Relaxed structures: HfVO4

In HfVO4, one Hf atom in 4 was replaced by Ti, In or Ta. All runs used one cell of 24 atoms, in which the atoms and the lattice relaxed.

Ti substituting for Hf in HfVO4 (Cmmm), 1 in 4, spin-polarized, relaxed in PBEsol (Quantum ESPRESSO):
{"group": "Immm", "cell": {"a": 6.496, "b": 6.564, "c": 12.096}, "sites": [["Hf", "2b", 0, 0.5, 0.5], ["Hf", "4j", 0, 0.5, 0.2453], ["O", "4g", 0, 0.1927, 0], ["O", "4h", 0, 0.1868, 0.5], ["O", "8l", 0, 0.1821, 0.2522], ["O", "8m", 0.2026, 0.5, 0.1167], ["O", "8m", 0.2081, 0.5, 0.3734], ["Ti", "2d", 0, 0.5, 0], ["V", "4i", 0, 0, 0.1209], ["V", "4i", 0, 0, 0.3769]]}

In substituting for Hf in HfVO4 (Cmmm), 1 in 4, spin-polarized, relaxed in PBEsol (Quantum ESPRESSO):
{"group": "Immm", "cell": {"a": 6.54, "b": 6.613, "c": 12.291}, "sites": [["Hf", "2b", 0, 0.5, 0.5], ["Hf", "4j", 0, 0.5, 0.2492], ["In", "2d", 0, 0.5, 0], ["O", "4g", 0, 0.1766, 0], ["O", "4h", 0, 0.1829, 0.5], ["O", "8l", 0, 0.1868, 0.2396], ["O", "8m", 0.2047, 0.5, 0.375], ["O", "8m", 0.2213, 0.5, 0.1307], ["V", "4i", 0, 0, 0.1261], ["V", "4i", 0, 0, 0.3781]]}

Ta substituting for Hf in HfVO4 (Cmmm), 1 in 4, spin-polarized, relaxed in PBEsol (Quantum ESPRESSO):
{"group": "Immm", "cell": {"a": 6.547, "b": 6.555, "c": 12.257}, "sites": [["Hf", "2b", 0, 0.5, 0.5], ["Hf", "4j", 0, 0.5, 0.2502], ["O", "4g", 0, 0.1938, 0], ["O", "4h", 0, 0.1861, 0.5], ["O", "8l", 0, 0.1824, 0.2517], ["O", "8m", 0.2005, 0.5, 0.1194], ["O", "8m", 0.2065, 0.5, 0.3744], ["Ta", "2d", 0, 0.5, 0], ["V", "4i", 0, 0, 0.1266], ["V", "4i", 0, 0, 0.3779]]}
